Hexagonal LiBa2AgSb2 from first principles

This crystal was derived from LiBa2AgP2 (P-6m2) by replacing P by Sb.

Method
Structure relaxed by r2SCAN in the program VASP. Relaxed separately: the hybrid HSE06 (VASP).

Computing times, on virtual CPUs of a shared Intel Xeon server
Method | k-points | One run
r2SCAN (VASP) | 7×7×3 | 2.8 min on 1 CPU
mBJ (VASP) | 7×7×3 | 2.2 min on 1 CPU
mTASK (VASP) | 7×7×3 | 3 min on 1 CPU
PBE0-1/3 (VASP) | 4×4×2 | 2 min on 8 CPUs
HSE06 (VASP) | 4×4×2 | 2.1 min on 8 CPUs
One run is the wall time to compute the 6-atom cell from scratch, at fixed geometry with those k-points, plus any analysis of its bands, orbitals and charges, which differs between methods. Semilocal runs correct the energies, forces and stresses of PBE0-1/3 (VASP) and HSE06 (VASP) for a coarse k-mesh, and a single run's time leaves them out.

Spin-orbit coupling is left out of the gap, though the crystal holds Sb. A mobility here is the drift mobility that phonons alone allow, with no impurities, defects or alloy disorder; a Hall mobility can be 0.6 to 2 times that. It is from the Boltzmann equation at the r2SCAN geometry, with bands fitted to a separate HSE06 run and spin–orbit coupling added. The phonons and couplings are PBEsol's, as the program for them takes no meta-GGA. The phonons are adjusted to match the speeds of sound and zone-centre vibrations of r2SCAN (VASP), and PBEsol's permittivity is lowered by a rule tuned to measured ones. In tests with r2SCAN the mobility was 0.7 to 1.2 times the highest measured one for the purest crystals (Si, Ge, GaAs and InP). Across 33 crystals this ratio was typically 1.3, as it was with PBEsol, and between 0.8 and 5 in four cases out of five. A change of under about 10% can be numerical. The HSE06 k-mesh is coarse, which can put its gap about 0.05 eV off.

Properties
Method | Band gap (eV) | Formation energy (eV/atom) | Volume per atom (Å³) | Electron mobility at 300 K (mean over directions), in cm²/(V s)
r2SCAN | 0.64 | −1.043 | 31.90 | 99.5
HSE06 | 0.86 | −1.015 | 31.76 | n/a

In r2SCAN the gap is indirect; the valence edge is mainly Sb p. PBE0-1/3 typically makes a semiconductor's gap 1.1 eV too wide. The hybrid PBE0-1/3 in the program VASP disagrees on the band gap, giving 1.86 eV. mTASK in the program VASP disagrees on the band gap, giving 1.29 eV.

Stability
At 0 K, r2SCAN finds no imaginary vibration at the zone centre.

Structure
{"space_group": "P-6m2 (No. 187)", "abc_angstrom": [4.884, 4.884, 9.264], "angles": [90, 90, 120], "sites": [["Li", "1a", 0, 0, 0], ["Sb", "1b", 0, 0, 0.5], ["Sb", "1e", 0.6667, 0.3333, 0], ["Ag", "1f", 0.6667, 0.3333, 0.5], ["Ba", "2h", 0.3333, 0.6667, 0.2506]]}